Relaxed structures: TiSiC2

A uniaxial stress strained TiSiC2 along [0001]. Positive strain is tensile. Indices refer to the conventional cell of the ordered crystal (R3m). The atoms and the rest of the lattice relaxed, so that the only stress is the imposed one.

TiSiC2 (R3m), +1.2% uniaxial strain along [0001], relaxed in PBEsol (Quantum ESPRESSO):
{"group": "R3m", "cell": {"a": 3.161, "c": 16.179}, "sites": [["C", "3a", 0, 0, 0.0067], ["C", "3a", 0, 0, 0.4946], ["Si", "3a", 0, 0, 0.125], ["Ti", "3a", 0, 0, 0.6237]]}

TiSiC2 (R3m), +2.4% uniaxial strain along [0001], relaxed in PBEsol (Quantum ESPRESSO):
{"group": "R3m", "cell": {"a": 3.153, "c": 16.371}, "sites": [["C", "3a", 0, 0, 0.0071], ["C", "3a", 0, 0, 0.4946], ["Si", "3a", 0, 0, 0.1249], ["Ti", "3a", 0, 0, 0.6235]]}

TiSiC2 (R3m), +3.6% uniaxial strain along [0001], relaxed in PBEsol (Quantum ESPRESSO):
{"group": "R3m", "cell": {"a": 3.147, "c": 16.563}, "sites": [["C", "3a", 0, 0, 0.5054], ["C", "3a", 0, 0, 0.9926], ["Si", "3a", 0, 0, 0.8753], ["Ti", "3a", 0, 0, 0.3767]]}

TiSiC2 (R3m), +3.6% uniaxial strain along [0001], other dimensions held, relaxed in PBEsol (Quantum ESPRESSO):
{"group": "R3m", "cell": {"a": 3.169, "c": 16.563}, "sites": [["C", "3a", 0, 0, 0.5054], ["C", "3a", 0, 0, 0.9929], ["Si", "3a", 0, 0, 0.8752], ["Ti", "3a", 0, 0, 0.3764]]}
